Zn3Ge5 (R-3m)

Zn3Ge5 was derived from Zn3Ga5 (R-3m) by replacing Ga by Ge.

How was it computed?
Structure relaxed by r2SCAN in our DFT code. Relaxed separately: PBEsol (our DFT code) and the machine-learned potential MACE-MPA-0.

Computing times, on virtual CPUs of a shared AMD EPYC server
Method | k-points | One run
r2SCAN (our DFT code) | 8×8×8 | 69 s on 1 CPU
r2SCAN (GPAW) | 8×8×8 | not given
PBEsol (our DFT code) | 8×8×8 | 46 s on 1 CPU
LAK (VASP) | 8×8×8 | not given
M11-L (VASP) | 8×8×8 | not given
HSE06 (our DFT code) | 7×7×7 | 1.9 min on 8 CPUs
MACE-MPA-0 | n/a | under 1 s on 1 CPU
One run is the wall time to compute the 8-atom cell from scratch, at fixed geometry with those k-points, plus any analysis of its bands, orbitals and charges, which differs between methods.

A machine-learned potential finds that this structure, once disturbed, distorts and gains at least 21 meV per atom. The density of states is a broadened average over interpolated bands, and can be 20% or more from the value at the Fermi level itself.

Where are the atoms?
{"space_group": "R-3m (No. 166, hexagonal axes)", "abc_angstrom": [6.791, 6.791, 10.855], "angles": [90, 90, 120], "sites": [["Zn", "9d", 0, 0.5, 0.5], ["Ge", "3a", 0, 0, 0], ["Ge", "3b", 0, 0, 0.5], ["Ge", "9e", 0, 0.5, 0]]}

What does the calculation predict?
Formation energy (eV/atom): r2SCAN gives 0.335, PBEsol gives 0.211, MACE-MPA-0 gives 0.221
Volume per atom (Å³): r2SCAN gives 18.06, PBEsol gives 17.67, MACE-MPA-0 gives 18.42
Bulk modulus (GPa): PBEsol gives 73
Density of states at E_F (states/eV per atom): r2SCAN gives 0.32, PBEsol gives 0.33
Highest phonon at Γ (cm⁻¹): PBEsol gives 200, MACE-MPA-0 gives 159

It has no band gap in r2SCAN. It has none in HSE06 either. With 11×11×11 k-points in place of 8×8×8, r2SCAN gives a density of states at E_F of 0.36 states/eV per atom. Local-orbital PBEsol in the program SIESTA has no result, as it relaxes the parent to another structure.

What is known of its stability?
At 0 K, PBEsol finds it unstable, with imaginary vibration at the zone centre (down to 49i cm⁻¹). In r2SCAN it is unstable against its elements.